Relaxed structures: GeSi2

In GeSi2, one Ge atom in 12 (next to 1 Ge and 3 Si) was replaced by Ga or Bi. All runs used one cell of 36 atoms, in which the atoms and the lattice relaxed.

GeSi2 (Amm2), relaxed in r2SCAN (our DFT code):
{"group": "Amm2", "cell": {"a": 12.852, "b": 3.884, "c": 10.852}, "sites": [["Ge", "4c", 0.0951, 0, 0.4294], ["Ge", "4c", 0.308, 0, 0.7571], ["Si", "4c", 0.1627, 0, 0.0304], ["Si", "4c", 0.1968, 0, 0.2414], ["Si", "4c", 0.3413, 0, 0.9735], ["Si", "4c", 0.4085, 0, 0.5682]]}

GeSi2 (Amm2), relaxed in PBEsol (our DFT code):
{"group": "Amm2", "cell": {"a": 12.832, "b": 3.88, "c": 10.834}, "sites": [["Ge", "4c", 0.0952, 0, 0.4295], ["Ge", "4c", 0.3081, 0, 0.7568], ["Si", "4c", 0.1628, 0, 0.0305], ["Si", "4c", 0.1969, 0, 0.2417], ["Si", "4c", 0.3414, 0, 0.9735], ["Si", "4c", 0.4085, 0, 0.568]]}

GeSi2 (Amm2), relaxed in SOGGA (VASP):
{"group": "Amm2", "cell": {"a": 12.79, "b": 3.867, "c": 10.805}, "sites": [["Ge", "4c", 0.0952, 0, 0.4294], ["Ge", "4c", 0.3082, 0, 0.7567], ["Si", "4c", 0.1626, 0, 0.0306], ["Si", "4c", 0.1969, 0, 0.2419], ["Si", "4c", 0.3413, 0, 0.9733], ["Si", "4c", 0.4084, 0, 0.5681]]}

GeSi2 (Amm2), relaxed in r2SCAN+rVV10+SOC (our DFT code):
{"group": "Amm2", "cell": {"a": 12.811, "b": 3.874, "c": 10.837}, "sites": [["Ge", "4c", 0.0949, 0, 0.4293], ["Ge", "4c", 0.3081, 0, 0.7571], ["Si", "4c", 0.1623, 0, 0.0305], ["Si", "4c", 0.1965, 0, 0.2415], ["Si", "4c", 0.3414, 0, 0.9734], ["Si", "4c", 0.4085, 0, 0.5682]]}

GeSi2 (Amm2), relaxed in HSE06 (our DFT code):
{"group": "Amm2", "cell": {"a": 12.87, "b": 3.886, "c": 10.836}, "sites": [["Ge", "4c", 0.0951, 0, 0.4293], ["Ge", "4c", 0.3079, 0, 0.7571], ["Si", "4c", 0.1632, 0, 0.0302], ["Si", "4c", 0.1971, 0, 0.2414], ["Si", "4c", 0.3414, 0, 0.9737], ["Si", "4c", 0.4086, 0, 0.5682]]}

Ga substituting for Ge (next to 1 Ge and 3 Si) in GeSi2 (Amm2), 1 in 12, relaxed in r2SCAN (our DFT code):
36
Lattice="-0.0012 5.7658 5.4338 0.0012 5.7658 -5.4338 -12.9648 0 0.0028" pbc="T T T"
Si -4.412 5.766 -5.154
Si -8.523 5.766 -5.137
Ge -8.959 5.766 -2.8
Ge -4.007 5.766 -2.802
Si -10.412 3.819 -2.615
Si -2.531 3.841 -2.614
Si -10.412 7.713 -2.615
Si -2.531 7.691 -2.614
Si -7.658 1.923 -0.753
Si -5.314 1.918 -0.755
Si -7.664 5.766 -0.76
Si -5.312 5.766 -0.759
Si -7.658 9.609 -0.753
Si -5.314 9.613 -0.755
Si -10.845 3.867 -0.336
Si -2.135 3.859 -0.313
Si -10.845 7.664 -0.336
Si -2.135 7.673 -0.313
Si -8.547 3.845 0.277
Si -4.431 3.838 0.281
Si -8.547 7.687 0.277
Si -4.431 7.693 0.281
Ge -11.721 1.93 0.786
Ge -1.211 1.928 0.783
Ga -11.77 5.766 0.81
Ge -1.211 5.766 0.8
Ge -11.721 9.601 0.786
Ge -1.211 9.604 0.783
Ge -4.024 3.841 2.634
Ge -8.949 3.876 2.631
Ge -8.949 7.656 2.631
Ge -4.024 7.691 2.634
Si -10.47 5.766 2.821
Si -2.551 5.766 2.802
Si -10.815 5.766 5.117
Si -2.116 5.766 5.1

Ga substituting for Ge (next to 1 Ge and 3 Si) in GeSi2 (Amm2), 1 in 12, relaxed in PBEsol (our DFT code):
36
Lattice="-0.0008 5.7503 5.4258 0.0008 5.7503 -5.4258 -12.9529 0 0.0018" pbc="T T T"
Si -8.514 5.75 -5.13
Si -4.407 5.75 -5.147
Ge -8.951 5.75 -2.794
Ge -4.006 5.75 -2.795
Si -10.4 3.806 -2.615
Si -2.528 3.83 -2.612
Si -10.4 7.695 -2.615
Si -2.528 7.671 -2.612
Si -7.652 1.918 -0.753
Si -5.311 1.913 -0.753
Si -7.657 5.75 -0.76
Si -5.309 5.75 -0.757
Si -7.652 9.583 -0.753
Si -5.311 9.588 -0.753
Si -2.137 3.849 -0.313
Si -10.834 3.86 -0.337
Si -10.834 7.64 -0.337
Si -2.137 7.651 -0.313
Si -8.54 3.834 0.275
Si -4.429 3.828 0.28
Si -8.54 7.666 0.275
Si -4.429 7.673 0.28
Ge -11.707 1.926 0.783
Ge -1.209 1.923 0.783
Ga -11.759 5.75 0.806
Ge -1.208 5.75 0.801
Ge -11.707 9.575 0.783
Ge -1.209 9.577 0.783
Ge -4.023 3.83 2.633
Ge -8.938 3.869 2.628
Ge -8.938 7.632 2.628
Ge -4.023 7.671 2.633
Si -10.462 5.75 2.812
Si -2.549 5.75 2.796
Si -10.801 5.75 5.107
Si -2.115 5.75 5.092

Ga substituting for Ge (next to 1 Ge and 3 Si) in GeSi2 (Amm2), 1 in 12, relaxed in SOGGA (VASP):
36
Lattice="-0.0006 5.7247 5.412 0.0006 5.7247 -5.412 -12.9233 0 0.0015" pbc="T T T"
Si -8.496 5.725 -5.113
Si -4.394 5.725 -5.134
Ge -8.933 5.725 -2.785
Ge -3.998 5.725 -2.788
Si -10.377 3.787 -2.609
Si -2.519 3.812 -2.608
Si -2.519 7.637 -2.608
Si -10.377 7.662 -2.609
Si -7.637 1.909 -0.754
Si -5.301 1.903 -0.755
Si -7.641 5.725 -0.762
Si -5.298 5.725 -0.76
Si -7.637 9.54 -0.754
Si -5.301 9.546 -0.755
Si -10.811 3.846 -0.336
Si -2.13 3.831 -0.312
Si -10.811 7.604 -0.336
Si -2.13 7.619 -0.312
Si -8.523 3.818 0.277
Si -4.417 3.81 0.28
Si -8.523 7.632 0.277
Si -4.417 7.639 0.28
Ge -11.678 1.918 0.783
Ge -1.201 1.915 0.783
Ga -11.734 5.725 0.809
Ge -1.204 5.725 0.8
Ge -11.678 9.531 0.783
Ge -1.201 9.535 0.783
Ge -4.017 3.812 2.626
Ge -8.917 3.853 2.622
Ge -8.917 7.596 2.622
Ge -4.017 7.637 2.626
Si -10.439 5.725 2.804
Si -2.541 5.725 2.787
Si -10.778 5.725 5.095
Si -2.107 5.725 5.079

Ga substituting for Ge (next to 1 Ge and 3 Si) in GeSi2 (Amm2), 1 in 12, relaxed in r2SCAN+rVV10+SOC (our DFT code):
36
Lattice="-0.0014 5.7502 5.4268 0.0014 5.7502 -5.4268 -12.9222 0 0.0034" pbc="T T T"
Si -8.493 5.75 -5.128
Si -4.397 5.75 -5.145
Ge -8.927 5.75 -2.795
Ge -3.994 5.75 -2.798
Si -10.382 3.808 -2.612
Si -2.519 3.83 -2.611
Si -10.382 7.693 -2.612
Si -2.519 7.67 -2.611
Si -7.633 1.918 -0.753
Si -5.295 1.913 -0.754
Si -7.637 5.75 -0.76
Si -5.294 5.75 -0.758
Si -7.633 9.583 -0.753
Si -5.295 9.587 -0.754
Si -2.123 3.848 -0.315
Si -10.815 3.857 -0.336
Si -10.815 7.643 -0.336
Si -2.123 7.652 -0.315
Si -8.519 3.835 0.279
Si -4.417 3.828 0.283
Si -8.519 7.666 0.279
Si -4.417 7.672 0.283
Ge -11.686 1.925 0.787
Ge -1.206 1.922 0.782
Ga -11.735 5.75 0.811
Ge -1.206 5.75 0.8
Ge -11.686 9.575 0.787
Ge -1.206 9.578 0.782
Ge -4.012 3.83 2.631
Ge -8.917 3.865 2.628
Ge -8.917 7.635 2.628
Ge -4.012 7.67 2.631
Si -10.44 5.75 2.818
Si -2.54 5.75 2.798
Si -10.784 5.75 5.111
Si -2.104 5.75 5.092

Ga substituting for Ge (next to 1 Ge and 3 Si) in GeSi2 (Amm2), 1 in 12, relaxed in HSE06 (our DFT code):
36
Lattice="-0.0006 5.7755 5.4184 0.0006 5.7755 -5.4184 -12.9914 0 0.0015" pbc="T T T"
Si -8.534 5.776 -5.125
Si -4.421 5.776 -5.141
Ge -8.975 5.776 -2.789
Ge -4.009 5.776 -2.793
Si -10.437 3.824 -2.61
Si -2.546 3.846 -2.612
Si -10.437 7.727 -2.61
Si -2.546 7.705 -2.612
Si -7.673 5.776 -0.753
Si -5.318 5.776 -0.754
Si -7.666 1.925 -0.745
Si -5.319 1.921 -0.749
Si -7.666 9.626 -0.745
Si -5.319 9.63 -0.749
Si -10.853 3.871 -0.334
Si -2.151 3.864 -0.319
Si -10.853 7.68 -0.334
Si -2.151 7.688 -0.319
Si -8.555 3.85 0.272
Si -4.443 3.845 0.278
Si -8.555 7.701 0.272
Si -4.443 7.706 0.278
Ge -11.751 1.934 0.784
Ge -1.221 1.932 0.776
Ga -11.807 5.776 0.808
Ge -1.228 5.776 0.791
Ge -11.751 9.617 0.784
Ge -1.221 9.619 0.776
Ge -4.027 3.848 2.626
Ge -8.964 3.885 2.627
Ge -8.964 7.666 2.627
Ge -4.027 7.703 2.626
Si -10.496 5.776 2.815
Si -2.567 5.776 2.791
Si -10.825 5.776 5.109
Si -2.128 5.776 5.081

Bi substituting for Ge (next to 1 Ge and 3 Si) in GeSi2 (Amm2), 1 in 12, relaxed in r2SCAN (our DFT code):
36
Lattice="0.0061 5.9089 5.4387 -0.0061 5.9089 -5.4387 -12.948 0 -0.0145" pbc="T T T"
Si -4.431 5.909 -5.158
Si -8.499 5.909 -5.143
Ge -8.947 5.909 -2.794
Ge -3.997 5.909 -2.803
Si -10.339 3.921 -2.679
Si -2.597 3.935 -2.654
Si -10.339 7.897 -2.679
Si -2.597 7.883 -2.654
Si -7.632 1.964 -0.722
Si -5.292 1.96 -0.73
Si -7.644 5.909 -0.748
Si -5.29 5.909 -0.742
Si -7.632 9.854 -0.722
Si -5.292 9.858 -0.73
Si -10.734 3.777 -0.402
Si -2.174 3.896 -0.363
Si -2.174 7.921 -0.363
Si -10.734 8.041 -0.402
Si -8.463 3.935 0.278
Si -4.467 3.929 0.279
Si -8.463 7.882 0.278
Si -4.467 7.889 0.279
Ge -1.533 5.909 0.723
Ge -11.719 1.95 0.768
Ge -1.247 1.972 0.751
Bi -11.778 5.909 0.767
Ge -1.247 9.846 0.751
Ge -11.719 9.868 0.768
Ge -8.884 3.926 2.634
Ge -4.029 3.924 2.637
Ge -8.884 7.891 2.634
Ge -4.029 7.894 2.637
Si -2.661 5.909 2.83
Si -10.224 5.909 2.936
Si -2.111 5.909 5.102
Si -10.8 5.909 5.175

Bi substituting for Ge (next to 1 Ge and 3 Si) in GeSi2 (Amm2), 1 in 12, relaxed in PBEsol (our DFT code):
36
Lattice="0.005 5.9035 5.4276 -0.005 5.9035 -5.4276 -12.9193 0 -0.0119" pbc="T T T"
Si -8.48 5.903 -5.135
Si -4.421 5.903 -5.148
Ge -8.924 5.903 -2.785
Ge -3.989 5.903 -2.793
Si -10.313 3.919 -2.679
Si -2.595 3.931 -2.653
Si -10.313 7.888 -2.679
Si -2.595 7.876 -2.653
Si -7.616 1.962 -0.716
Si -5.279 1.957 -0.725
Si -7.624 5.903 -0.743
Si -5.275 5.903 -0.737
Si -7.616 9.845 -0.716
Si -5.279 9.85 -0.725
Si -10.702 3.772 -0.401
Si -2.172 3.889 -0.365
Si -2.172 7.918 -0.365
Si -10.702 8.035 -0.401
Si -8.437 3.934 0.281
Si -4.46 3.926 0.279
Si -8.437 7.873 0.281
Si -4.46 7.881 0.279
Ge -1.534 5.903 0.719
Ge -11.697 1.951 0.768
Ge -1.247 1.971 0.75
Bi -11.748 5.903 0.762
Ge -1.247 9.836 0.75
Ge -11.697 9.856 0.768
Ge -8.863 3.921 2.635
Ge -4.023 3.92 2.635
Ge -8.863 7.886 2.635
Ge -4.023 7.887 2.635
Si -2.658 5.903 2.827
Si -10.2 5.903 2.932
Si -2.106 5.903 5.096
Si -10.781 5.903 5.169

Bi substituting for Ge (next to 1 Ge and 3 Si) in GeSi2 (Amm2), 1 in 12, relaxed in SOGGA (VASP):
36
Lattice="0.0042 5.8917 5.4089 -0.0042 5.8917 -5.4089 -12.8564 0 -0.01" pbc="T T T"
Si -8.441 5.892 -5.114
Si -4.397 5.892 -5.127
Ge -8.882 5.892 -2.772
Ge -3.968 5.892 -2.781
Si -10.263 3.913 -2.673
Si -10.263 7.871 -2.673
Si -2.582 3.923 -2.647
Si -2.582 7.861 -2.647
Si -7.583 1.957 -0.711
Si -5.249 1.953 -0.721
Si -7.59 5.892 -0.739
Si -5.245 5.892 -0.732
Si -7.583 9.826 -0.711
Si -5.249 9.831 -0.721
Si -10.653 3.761 -0.399
Si -2.155 3.879 -0.365
Si -2.155 7.905 -0.365
Si -10.653 8.022 -0.399
Si -8.395 3.927 0.285
Si -4.437 3.918 0.282
Si -8.395 7.857 0.285
Si -4.437 7.865 0.282
Ge -1.242 1.967 0.748
Ge -1.527 5.892 0.714
Ge -1.242 9.817 0.748
Ge -11.643 1.947 0.766
Bi -11.688 5.892 0.755
Ge -11.643 9.837 0.766
Ge -8.824 3.913 2.629
Ge -4.001 3.914 2.629
Ge -8.824 7.871 2.629
Ge -4.001 7.87 2.629
Si -2.642 5.892 2.817
Si -10.153 5.892 2.92
Si -2.091 5.892 5.08
Si -10.737 5.892 5.153

Bi substituting for Ge (next to 1 Ge and 3 Si) in GeSi2 (Amm2), 1 in 12, relaxed in r2SCAN+rVV10+SOC (our DFT code):
36
Lattice="0.0064 5.8968 5.43 -0.0064 5.8968 -5.43 -12.8925 0 -0.0154" pbc="T T T"
Si -8.463 5.897 -5.133
Si -4.412 5.897 -5.149
Ge -8.909 5.897 -2.788
Ge -3.981 5.897 -2.799
Si -10.301 3.914 -2.675
Si -2.582 3.927 -2.651
Si -10.301 7.879 -2.675
Si -2.582 7.867 -2.651
Si -7.6 1.959 -0.721
Si -5.267 1.955 -0.73
Si -7.613 5.897 -0.746
Si -5.265 5.897 -0.741
Si -7.6 9.834 -0.721
Si -5.267 9.838 -0.73
Si -10.694 3.767 -0.402
Si -2.156 3.887 -0.366
Si -2.156 7.907 -0.366
Si -10.694 8.026 -0.402
Si -8.426 3.928 0.279
Si -4.447 3.921 0.279
Si -8.426 7.866 0.279
Si -4.447 7.873 0.279
Ge -1.241 1.967 0.75
Ge -1.522 5.897 0.719
Ge -1.241 9.826 0.75
Ge -11.673 1.946 0.768
Bi -11.727 5.897 0.764
Ge -11.673 9.848 0.768
Ge -8.846 3.917 2.63
Ge -4.012 3.916 2.631
Ge -8.846 7.877 2.63
Ge -4.012 7.877 2.631
Si -2.643 5.897 2.824
Si -10.183 5.897 2.93
Si -2.094 5.897 5.092
Si -10.761 5.897 5.165

Bi substituting for Ge (next to 1 Ge and 3 Si) in GeSi2 (Amm2), 1 in 12, relaxed in HSE06 (our DFT code):
36
Lattice="0.0051 5.905 5.4281 -0.0051 5.905 -5.4281 -12.9809 0 -0.012" pbc="T T T"
Si -4.439 5.905 -5.152
Si -8.523 5.905 -5.134
Ge -8.97 5.905 -2.784
Ge -4.005 5.905 -2.797
Si -10.362 3.921 -2.67
Si -10.362 7.889 -2.67
Si -2.607 3.932 -2.649
Si -2.607 7.878 -2.649
Si -7.653 1.961 -0.724
Si -5.308 1.958 -0.732
Si -7.664 5.905 -0.744
Si -5.304 5.905 -0.743
Si -7.653 9.849 -0.724
Si -5.308 9.852 -0.732
Si -10.751 3.778 -0.393
Si -2.187 3.893 -0.36
Si -2.187 7.917 -0.36
Si -10.751 8.032 -0.393
Si -8.485 3.932 0.278
Si -4.476 3.926 0.275
Si -8.485 7.878 0.278
Si -4.476 7.884 0.275
Ge -1.527 5.905 0.723
Ge -11.749 1.95 0.771
Ge -1.252 1.971 0.753
Bi -11.8 5.905 0.768
Ge -1.252 9.839 0.753
Ge -11.749 9.86 0.771
Ge -8.912 3.924 2.632
Ge -4.038 3.922 2.632
Ge -8.912 7.886 2.632
Ge -4.038 7.888 2.632
Si -2.67 5.905 2.825
Si -10.248 5.905 2.93
Si -2.126 5.905 5.098
Si -10.821 5.905 5.169
